Relaxed structures: HfZrTi2O8

In HfZrTi2O8, one O atom in 16 (site 4 of 8) was replaced by N, F or P. All runs used one cell of 24 atoms, in which the atoms and the lattice relaxed.

N substituting for O (site 4 of 8) in HfZrTi2O8 (Pmm2), 1 in 16, spin-polarized, relaxed in PBE:
24
Lattice="-3.8982 3.963 0 -3.8982 -3.963 0 -3.8982 0 10.2393" pbc="T T T"
Zr -7.796 0 0.126
Zr -3.898 0 0.09
O -5.838 0 0.702
O -1.959 0 0.702
O -7.796 0 2.309
O -3.898 0 2.338
Ti -5.839 0 2.706
Ti -1.957 0 2.706
O -5.847 -1.981 3.047
O -5.847 1.981 3.047
O -5.876 0 4.645
O -1.92 0 4.645
Ti -5.847 -1.981 4.971
Ti -5.847 1.981 4.971
O -7.796 -2.029 5.376
O -7.796 2.029 5.376
O -5.847 -1.981 7.002
O -5.847 1.981 7.002
Hf -7.796 -2.031 7.546
Hf -7.796 2.031 7.546
N -7.796 0 8.07
O -3.898 0 8.186
O -7.796 -1.989 9.761
O -7.796 1.989 9.761

F substituting for O (site 4 of 8) in HfZrTi2O8 (Pmm2), 1 in 16, relaxed in PBE:
24
Lattice="-3.948 3.9661 0 -3.948 -3.9661 0 -3.948 0 10.1209" pbc="T T T"
Zr -7.896 0 0.125
Zr -3.948 0 0.258
O -5.943 0 0.648
O -1.953 0 0.648
O -7.896 0 2.264
O -3.948 0 2.279
Ti -5.961 0 2.713
Ti -1.935 0 2.713
O -5.922 -1.983 2.994
O -5.922 1.983 2.994
O -5.955 0 4.627
O -1.941 0 4.627
Ti -5.922 -1.983 4.904
Ti -5.922 1.983 4.904
O -7.896 -2.022 5.343
O -7.896 2.022 5.343
O -5.922 -1.983 6.991
O -5.922 1.983 6.991
Hf -7.896 -2.077 7.428
Hf -7.896 2.077 7.428
F -7.896 0 7.895
O -3.948 0 8.02
O -7.896 -1.933 9.596
O -7.896 1.933 9.596

P substituting for O (site 4 of 8) in HfZrTi2O8 (Pmm2), 1 in 16, spin-polarized, relaxed in PBE:
24
Lattice="-3.9316 3.7992 0 -3.9316 -3.7992 0 -3.9316 0 12.1057" pbc="T T T"
O -3.932 -1.954 0.1
O -3.932 1.954 0.1
Zr -3.932 0 0.616
Zr -7.863 0 0.822
O -5.857 0 1.336
O -2.006 0 1.336
O -7.863 0 2.916
O -3.932 0 2.928
Ti -5.852 0 3.256
Ti -2.011 0 3.256
O -5.897 -1.9 3.716
O -5.897 1.9 3.716
O -5.898 0 5.321
O -1.965 0 5.321
Ti -5.897 -1.9 5.669
Ti -5.897 1.9 5.669
O -7.863 -1.914 6.112
O -7.863 1.914 6.112
O -5.897 -1.9 7.709
O -5.897 1.9 7.709
Hf -7.863 -2.038 8.196
Hf -7.863 2.038 8.196
O -3.932 0 9.027
P -7.863 0 9.811
